Relaxed structures: InGa3Al4N8

In InGa3Al4N8, every In atom was replaced by B or Sc. Each began in the structure of InGa3Al4N8, and the atoms and the lattice relaxed within its symmetry.

InGa3Al4N8 (P3m1), relaxed in r2SCAN (our DFT code):
{"group": "P3m1", "cell": {"a": 3.182, "c": 20.771}, "sites": [["Al", "1b", "1/3", "2/3", 0.0085], ["Al", "1b", "1/3", "2/3", 0.2524], ["Al", "1b", "1/3", "2/3", 0.4965], ["Al", "1b", "1/3", "2/3", 0.7406], ["Ga", "1a", 0, 0, 0.13], ["Ga", "1a", 0, 0, 0.3741], ["Ga", "1a", 0, 0, 0.6182], ["In", "1a", 0, 0, 0.8733], ["N", "1a", 0, 0, 0.0358], ["N", "1a", 0, 0, 0.2799], ["N", "1a", 0, 0, 0.524], ["N", "1a", 0, 0, 0.7679], ["N", "1b", "1/3", "2/3", 0.1615], ["N", "1b", "1/3", "2/3", 0.4056], ["N", "1b", "1/3", "2/3", 0.6496], ["N", "1b", "1/3", "2/3", 0.9185]]}

InGa3Al4N8 (P3m1), relaxed in LDA (GPAW):
{"group": "P3m1", "cell": {"a": 3.174, "c": 20.703}, "sites": [["Al", "1b", "1/3", "2/3", 0.0072], ["Al", "1b", "1/3", "2/3", 0.2521], ["Al", "1b", "1/3", "2/3", 0.4971], ["Al", "1b", "1/3", "2/3", 0.7421], ["Ga", "1a", 0, 0, 0.129], ["Ga", "1a", 0, 0, 0.374], ["Ga", "1a", 0, 0, 0.619], ["In", "1a", 0, 0, 0.8733], ["N", "1a", 0, 0, 0.0341], ["N", "1a", 0, 0, 0.2791], ["N", "1a", 0, 0, 0.5241], ["N", "1a", 0, 0, 0.7691], ["N", "1b", "1/3", "2/3", 0.1614], ["N", "1b", "1/3", "2/3", 0.4064], ["N", "1b", "1/3", "2/3", 0.6513], ["N", "1b", "1/3", "2/3", 0.9172]]}

BGa3Al4N8 (P3m1), unstable to distortion according to a learned potential, relaxed in PBEsol (our DFT code):
{"group": "P3m1", "cell": {"a": 3.085, "c": 19.943}, "sites": [["Al", "1b", "1/3", "2/3", 0.2463], ["Al", "1b", "1/3", "2/3", 0.5045], ["Al", "1b", "1/3", "2/3", 0.7628], ["Al", "1b", "1/3", "2/3", 0.988], ["B", "1a", 0, 0, 0.8669], ["Ga", "1a", 0, 0, 0.1164], ["Ga", "1a", 0, 0, 0.3746], ["Ga", "1a", 0, 0, 0.6328], ["N", "1a", 0, 0, 0.0187], ["N", "1a", 0, 0, 0.2769], ["N", "1a", 0, 0, 0.5351], ["N", "1a", 0, 0, 0.7915], ["N", "1b", "1/3", "2/3", 0.1516], ["N", "1b", "1/3", "2/3", 0.4098], ["N", "1b", "1/3", "2/3", 0.6681], ["N", "1b", "1/3", "2/3", 0.8923]]}

BGa3Al4N8 (P3m1), unstable to distortion according to a learned potential, relaxed in LDA (GPAW):
{"group": "P3m1", "cell": {"a": 3.08, "c": 19.918}, "sites": [["Al", "1b", "1/3", "2/3", 0.246], ["Al", "1b", "1/3", "2/3", 0.5047], ["Al", "1b", "1/3", "2/3", 0.7636], ["Al", "1b", "1/3", "2/3", 0.9872], ["B", "1a", 0, 0, 0.8668], ["Ga", "1a", 0, 0, 0.1157], ["Ga", "1a", 0, 0, 0.3745], ["Ga", "1a", 0, 0, 0.6332], ["N", "1a", 0, 0, 0.0173], ["N", "1a", 0, 0, 0.2761], ["N", "1a", 0, 0, 0.5348], ["N", "1a", 0, 0, 0.792], ["N", "1b", "1/3", "2/3", 0.1521], ["N", "1b", "1/3", "2/3", 0.4108], ["N", "1b", "1/3", "2/3", 0.6696], ["N", "1b", "1/3", "2/3", 0.892]]}

ScGa3Al4N8 (P3m1), relaxed in PBEsol (our DFT code):
{"group": "P3m1", "cell": {"a": 3.178, "c": 20.587}, "sites": [["Al", "1b", "1/3", "2/3", 0.0055], ["Al", "1b", "1/3", "2/3", 0.2516], ["Al", "1b", "1/3", "2/3", 0.4979], ["Al", "1b", "1/3", "2/3", 0.7439], ["Ga", "1a", 0, 0, 0.128], ["Ga", "1a", 0, 0, 0.3742], ["Ga", "1a", 0, 0, 0.6205], ["N", "1a", 0, 0, 0.0326], ["N", "1a", 0, 0, 0.2788], ["N", "1a", 0, 0, 0.525], ["N", "1a", 0, 0, 0.7723], ["N", "1b", "1/3", "2/3", 0.1592], ["N", "1b", "1/3", "2/3", 0.4055], ["N", "1b", "1/3", "2/3", 0.6515], ["N", "1b", "1/3", "2/3", 0.9141], ["Sc", "1a", 0, 0, 0.8757]]}

ScGa3Al4N8 (P3m1), relaxed in LDA (GPAW):
{"group": "P3m1", "cell": {"a": 3.169, "c": 20.508}, "sites": [["Al", "1b", "1/3", "2/3", 0.0042], ["Al", "1b", "1/3", "2/3", 0.2512], ["Al", "1b", "1/3", "2/3", 0.4983], ["Al", "1b", "1/3", "2/3", 0.7453], ["Ga", "1a", 0, 0, 0.1271], ["Ga", "1a", 0, 0, 0.3742], ["Ga", "1a", 0, 0, 0.6213], ["N", "1a", 0, 0, 0.0308], ["N", "1a", 0, 0, 0.2779], ["N", "1a", 0, 0, 0.525], ["N", "1a", 0, 0, 0.7732], ["N", "1b", "1/3", "2/3", 0.1593], ["N", "1b", "1/3", "2/3", 0.4064], ["N", "1b", "1/3", "2/3", 0.6533], ["N", "1b", "1/3", "2/3", 0.9131], ["Sc", "1a", 0, 0, 0.8758]]}
